Trigonal TaWAs2 from first principles

This crystal was modelled from NbWN2 (P3m1; itself made from WN by substitution) by replacing Nb by Ta, then replacing N by As.

Method
Quantum ESPRESSO relaxed the cell in PBEsol, with PseudoDojo 0.4.1 norm-conserving PBEsol pseudopotentials, cutoffs of 90 Ry for the orbitals and 360 Ry for the density, and Gaussian smearing of 0.1 eV. A copy was also relaxed with the machine-learned potential PET-OMat-S and PBE (VASP).

Computing times, on virtual CPUs of a shared server
Method | k-points | One run
PBEsol (Quantum ESPRESSO) | 12×12×5 | 68 s on 8 CPUs
PBE (VASP) | 12×12×5 | not given
r2SCAN (GPAW) | 12×12×5 | not given
PET-OMat-S | n/a | under 1 s on 1 CPU
One run is the wall time to compute the 4-atom cell from scratch, at fixed geometry with those k-points, plus any analysis of its bands, orbitals and charges, which differs between methods.

The cell's proportions changed by 48% as it relaxed. A machine-learned potential finds that this structure, once disturbed, distorts and gains at least 465 meV per atom. The density of states is a broadened average over interpolated bands, and can be 20% or more from the value at the Fermi level itself. The Fermi velocity is from interpolated bands, which at times puts it 10 to 20% too low.

Structure
The crystal is trigonal (P3m1). Its primitive cell in extended XYZ format, in Å:
4
Lattice="2.998 0 0 -1.499 2.5963 0 0 0 9.0003" pbc="T T T"
As 0 1.731 0.482
As 1.499 0.865 4.836
Ta 1.499 0.865 7.431
W 0 1.731 3.002

Properties
Property | PBEsol | PET-OMat-S | PBE
Formation energy (eV/atom) | 0.288 | 0.293 | 0.327
Volume per atom (Å³) | 17.51 | 18.11 | 18.16
Density of states at E_F (states/eV per atom) | 1.00 | n/a | 1.03
Highest phonon at Γ (cm⁻¹) | n/a | 280 | n/a
Mean Fermi velocity (10⁵ m/s) | 3.6 | n/a | 3.5

It has no band gap in PBEsol, and the states at the Fermi level are mainly Ta d and W d.

Stability
At 0 K, local-orbital PBE in the program SIESTA finds a vibration that is very soft or unstable. In PBEsol it is unstable against its elements.